Crystal record: WTi3N4 (P3m1)

WTi3N4 was modelled from WMo3N4 (P3m1; itself made from MoN by substitution) by replacing Mo by Ti.

Method
Structure relaxed by PBEsol in our DFT code. Relaxed separately: the hybrid HSE06 (our DFT code), the hybrid HISS+SOC (our DFT code) and the machine-learned potential PET-OMat-S.

Computing times, on virtual CPUs of a shared AMD EPYC server
Method | k-points | One run
PBEsol (our DFT code) | 14×14×3 | 32 s on 1 CPU
r2SCAN (our DFT code) | 14×14×3 | 54 s on 1 CPU
MS0 (VASP) | 14×14×3 | not given
HSE06 (our DFT code) | 11×11×3 | 52 s on 4 CPUs
HISS+SOC (our DFT code) | 11×11×3 | 3.4 min on 12 CPUs
PET-OMat-S | n/a | under 1 s on 1 CPU
One run is the wall time to compute the 8-atom cell from scratch, at fixed geometry with those k-points, plus any analysis of its bands, orbitals and charges, which differs between methods.

The cell's proportions changed by 22% as it relaxed. HSE06 tends to make a metal's bands too wide and its moments too large, so a GGA is often nearer to measurement. HISS+SOC tends to make a metal's bands too wide and its moments too large, so a GGA is often nearer to measurement. HISS is a doubly range-separated hybrid on PBE, with exact exchange only at middle range. The density of states is a broadened average over interpolated bands, and can be 20% or more from the value at the Fermi level itself.

Structure
The crystal is trigonal (P3m1). Its primitive cell in POSCAR format:
WTi3N4
1.0
3.1379 0 0
-1.569 2.7175 0
0 0 11.0528
N Ti W
4 3 1
Direct
0 0 0.3214
0.6667 0.3333 0.0811
0 0 0.8033
0.6667 0.3333 0.5649
0 0 0.4999
0.6667 0.3333 0.2535
0.6667 0.3333 0.746
0 0 0.9803

Properties
Formation energy (eV/atom): PBEsol gives −1.136, HSE06 gives −1.056, PET-OMat-S gives −1.092
Volume per atom (Å³): PBEsol gives 11.78, HSE06 gives 11.82, HISS+SOC gives 11.71, PET-OMat-S gives 12.20
Bulk modulus (GPa): PBEsol gives 230, HSE06 gives 237, PET-OMat-S gives 215
Density of states at E_F (states/eV per atom): PBEsol gives 0.66, HSE06 gives 0.48, HISS+SOC gives 0.37
Shear modulus (GPa): PBEsol gives 33, HSE06 gives 22, PET-OMat-S gives 43
Debye temperature from elasticity (K): PBEsol gives 330, HSE06 gives 272, PET-OMat-S gives 377

It has no band gap in PBEsol, and the states at the Fermi level are mainly Ti d. It has none in HSE06 or HISS+SOC either.

Stability
At 0 K, PBEsol finds no imaginary vibration at the zone centre, though PET-OMat-S finds it unstable, with imaginary vibration in a supercell of 32 atoms (down to 59i cm⁻¹).